Crystal record: SrPtP6 (C2/m)

This crystal was built from SrPdP6 (C2/m) by replacing Pd by Pt.

Method
VASP relaxed the cell in r2SCAN, with PBE PAW potentials (P, Sr_sv, Pt), a 450 eV cutoff, Gaussian smearing of 0.1 eV. That geometry also served for the hybrid HSE06 (VASP) and RPA@r2SCAN (VASP). A copy was also relaxed with PBEsol (Quantum ESPRESSO).

Computing times, on virtual CPUs of a shared Intel Xeon server
Method | k-points | One run
r2SCAN (VASP) | 8×8×8 | not given
r2SCAN (GPAW) | 8×8×8 | 6.4 min on 8 CPUs
PBEsol (Quantum ESPRESSO) | 8×8×8 | not given
GLLB-SC (GPAW) | 8×8×8 | 5.7 min on 2 CPUs
HSE06 (VASP) | 4×4×4 | not given
sX-LDA (VASP) | 3×3×3 | not given
RPA@r2SCAN (VASP) | n/a | not given
One run is the wall time to compute the 8-atom cell from scratch, at fixed geometry with those k-points, plus any analysis of its bands, orbitals and charges, which differs between methods. Semilocal runs correct the energies, forces and stresses of sX-LDA (VASP) for a coarse k-mesh, and a single run's time leaves them out. The RPA's time for a cell covers about twenty starts of its program, on the primitive cell and several k-meshes, which count as one run.

Spin-orbit coupling is left out of the properties listed below, though the crystal holds Pt. The formation energy's elemental references include orthorhombic P. The RPA's numerical error is about 5 meV per atom in a crystal with a clear gap and 15 in one without, or at times three times that, so it doesn't resolve smaller differences.

Properties
Band gap (eV): r2SCAN gives 0.47, HSE06 gives 0.87, PBEsol gives 0.12
Formation energy (eV/atom): r2SCAN gives −0.537, PBEsol gives −0.466, RPA@r2SCAN gives −0.488
Volume per atom (Å³): r2SCAN gives 21.77, PBEsol gives 20.75
Harmonic-mean electron mass (m_e): r2SCAN gives 0.460
Harmonic-mean hole mass (m_e): r2SCAN gives 0.39

In r2SCAN the gap is indirect; the valence edge is mainly P p.

Stability
At 0 K, the machine-learned potential PET-OMat-S finds no imaginary vibration in a supercell of 64 atoms.

Structure
data_SrPtP6
_symmetry_space_group_name_H-M 'C2/m'
_symmetry_Int_Tables_number 12
_cell_length_a 8.331
_cell_length_b 8.033
_cell_length_c 6.213
_cell_angle_alpha 90
_cell_angle_beta 123.1
_cell_angle_gamma 90
loop_
_atom_site_label
_atom_site_fract_x
_atom_site_fract_y
_atom_site_fract_z
P1 0.5201 0 0.1931
P2 0.2453 0.3042 0.3303
Sr1 0 0 0
Pt1 0 0 0.5